Relaxed structures: YCoGa5

Hydrostatic pressure was applied to YCoGa5. The atoms and the lattice relaxed at each pressure.

YCoGa5 (P4/mmm), relaxed in PBEsol (SIESTA):
{"group": "P4/mmm", "cell": {"a": 4.171, "c": 6.745}, "sites": [["Co", "1b", 0, 0, 0.5], ["Ga", "1c", 0.5, 0.5, 0], ["Ga", "4i", 0, 0.5, 0.3103], ["Y", "1a", 0, 0, 0]]}

YCoGa5 (P4/mmm), at 1.5 GPa, relaxed in PBE (our DFT code):
{"group": "P4/mmm", "cell": {"a": 4.204, "c": 6.797}, "sites": [["Co", "1b", 0, 0, 0.5], ["Ga", "1c", 0.5, 0.5, 0], ["Ga", "4i", 0, 0.5, 0.311], ["Y", "1a", 0, 0, 0]]}

YCoGa5 (P4/mmm), at 1.5 GPa, relaxed in r2SCAN (our DFT code):
{"group": "P4/mmm", "cell": {"a": 4.165, "c": 6.732}, "sites": [["Co", "1b", 0, 0, 0.5], ["Ga", "1c", 0.5, 0.5, 0], ["Ga", "4i", 0, 0.5, 0.3119], ["Y", "1a", 0, 0, 0]]}

YCoGa5 (P4/mmm), at 3 GPa, relaxed in PBE (our DFT code):
{"group": "P4/mmm", "cell": {"a": 4.182, "c": 6.764}, "sites": [["Co", "1b", 0, 0, 0.5], ["Ga", "1c", 0.5, 0.5, 0], ["Ga", "4i", 0, 0.5, 0.3106], ["Y", "1a", 0, 0, 0]]}

YCoGa5 (P4/mmm), at 3 GPa, relaxed in r2SCAN (our DFT code):
{"group": "P4/mmm", "cell": {"a": 4.145, "c": 6.702}, "sites": [["Co", "1b", 0, 0, 0.5], ["Ga", "1c", 0.5, 0.5, 0], ["Ga", "4i", 0, 0.5, 0.3115], ["Y", "1a", 0, 0, 0]]}

YCoGa5 (P4/mmm), at 6 GPa, relaxed in PBE (our DFT code):
{"group": "P4/mmm", "cell": {"a": 4.141, "c": 6.705}, "sites": [["Co", "1b", 0, 0, 0.5], ["Ga", "1c", 0.5, 0.5, 0], ["Ga", "4i", 0, 0.5, 0.3098], ["Y", "1a", 0, 0, 0]]}

YCoGa5 (P4/mmm), at 6 GPa, relaxed in r2SCAN (our DFT code):
{"group": "P4/mmm", "cell": {"a": 4.108, "c": 6.648}, "sites": [["Co", "1b", 0, 0, 0.5], ["Ga", "1c", 0.5, 0.5, 0], ["Ga", "4i", 0, 0.5, 0.3108], ["Y", "1a", 0, 0, 0]]}

YCoGa5 (P4/mmm), at 6 GPa, relaxed in PBEsol (SIESTA):
{"group": "P4/mmm", "cell": {"a": 4.093, "c": 6.63}, "sites": [["Co", "1b", 0, 0, 0.5], ["Ga", "1c", 0.5, 0.5, 0], ["Ga", "4i", 0, 0.5, 0.3086], ["Y", "1a", 0, 0, 0]]}
